Relaxed structures: Sc3AlN4

A uniaxial stress strained Sc3AlN4 along [100]. Positive strain is tensile. Indices refer to the conventional cell of the ordered crystal (Pm). On the hexagonal axes of the simpler crystal in which Al and Sc aren't told apart, [100] is of the type <0001>. The atoms and the rest of the lattice relaxed, so that the only stress is the imposed one.

Sc3AlN4 (Pm), +1% uniaxial strain along [100], relaxed in PBE (VASP):
{"group": "Pm", "cell": {"a": 4.569, "b": 3.569, "c": 6.305, "beta": 90.05}, "sites": [["Al", "1b", 0.5274, 0.5, 0.1635], ["N", "1a", 0.0654, 0, 0.6649], ["N", "1a", 0.5693, 0, 0.3146], ["N", "1b", 0.0969, 0.5, 0.1673], ["N", "1b", 0.5671, 0.5, 0.8532], ["Sc", "1a", 0.0493, 0, 0.3275], ["Sc", "1a", 0.553, 0, 0.666], ["Sc", "1b", 0.0516, 0.5, 0.843]]}

Sc3AlN4 (Pm), +2% uniaxial strain along [100], relaxed in PBE (VASP):
{"group": "Pm", "cell": {"a": 4.614, "b": 3.559, "c": 6.287, "beta": 90.06}, "sites": [["Al", "1b", 0.5239, 0.5, 0.1635], ["N", "1a", 0.0676, 0, 0.6649], ["N", "1a", 0.5716, 0, 0.3144], ["N", "1b", 0.1015, 0.5, 0.1674], ["N", "1b", 0.569, 0.5, 0.8533], ["Sc", "1a", 0.0468, 0, 0.3276], ["Sc", "1a", 0.5505, 0, 0.666], ["Sc", "1b", 0.0491, 0.5, 0.8429]]}

Sc3AlN4 (Pm), +3% uniaxial strain along [100], relaxed in PBE (VASP):
{"group": "Pm", "cell": {"a": 4.66, "b": 3.55, "c": 6.27, "beta": 90.06}, "sites": [["Al", "1b", 0.5211, 0.5, 0.1635], ["N", "1a", 0.07, 0, 0.6649], ["N", "1a", 0.5739, 0, 0.3142], ["N", "1b", 0.1053, 0.5, 0.1675], ["N", "1b", 0.571, 0.5, 0.8535], ["Sc", "1a", 0.0444, 0, 0.3276], ["Sc", "1a", 0.5478, 0, 0.6659], ["Sc", "1b", 0.0466, 0.5, 0.8429]]}

Sc3AlN4 (Pm), +3% uniaxial strain along [100], other dimensions held, relaxed in PBE (VASP):
{"group": "Pm", "cell": {"a": 4.66, "b": 3.579, "c": 6.322, "beta": 90.04}, "sites": [["Al", "1b", 0.5212, 0.5, 0.1631], ["N", "1a", 0.0692, 0, 0.6651], ["N", "1a", 0.5732, 0, 0.3145], ["N", "1b", 0.1041, 0.5, 0.1673], ["N", "1b", 0.5703, 0.5, 0.8533], ["Sc", "1a", 0.0455, 0, 0.3275], ["Sc", "1a", 0.5489, 0, 0.6664], ["Sc", "1b", 0.0477, 0.5, 0.8429]]}
